Relaxed structures: BaSnO3

In BaSnO3, every Ba atom was replaced by Sr or Pb. Each began in the structure of BaSnO3, and the atoms and the lattice relaxed within its symmetry.

PbSnO3 (Pm-3m), unstable to distortion according to a learned potential, relaxed in SCAN (VASP):
{"group": "Pm-3m", "cell": {"a": 4.061}, "sites": [["O", "3d", 0, 0, 0.5], ["Pb", "1b", 0.5, 0.5, 0.5], ["Sn", "1a", 0, 0, 0]]}

PbSnO3 (Pm-3m), unstable to distortion according to a learned potential, relaxed in WC (SIESTA):
{"group": "Pm-3m", "cell": {"a": 4.104}, "sites": [["O", "3d", 0, 0, 0.5], ["Pb", "1b", 0.5, 0.5, 0.5], ["Sn", "1a", 0, 0, 0]]}

PbSnO3 (Pm-3m), held on the lattice of BaSnO3, relaxed in r2SCAN (VASP):
{"group": "Pm-3m", "cell": {"a": 4.136}, "sites": [["O", "3d", 0, 0, 0.5], ["Pb", "1b", 0.5, 0.5, 0.5], ["Sn", "1a", 0, 0, 0]]}

PbSnO3 (Pm-3m), held on the lattice of BaSnO3, relaxed in PBE (VASP):
{"group": "Pm-3m", "cell": {"a": 4.179}, "sites": [["O", "3d", 0, 0, 0.5], ["Pb", "1b", 0.5, 0.5, 0.5], ["Sn", "1a", 0, 0, 0]]}

PbSnO3 (Pm-3m), held on the lattice of BaSnO3, relaxed in SCAN (VASP):
{"group": "Pm-3m", "cell": {"a": 4.127}, "sites": [["O", "3d", 0, 0, 0.5], ["Pb", "1b", 0.5, 0.5, 0.5], ["Sn", "1a", 0, 0, 0]]}

PbSnO3 (Pm-3m), held on the lattice of BaSnO3, relaxed in WC (SIESTA):
{"group": "Pm-3m", "cell": {"a": 4.155}, "sites": [["O", "3d", 0, 0, 0.5], ["Pb", "1b", 0.5, 0.5, 0.5], ["Sn", "1a", 0, 0, 0]]}
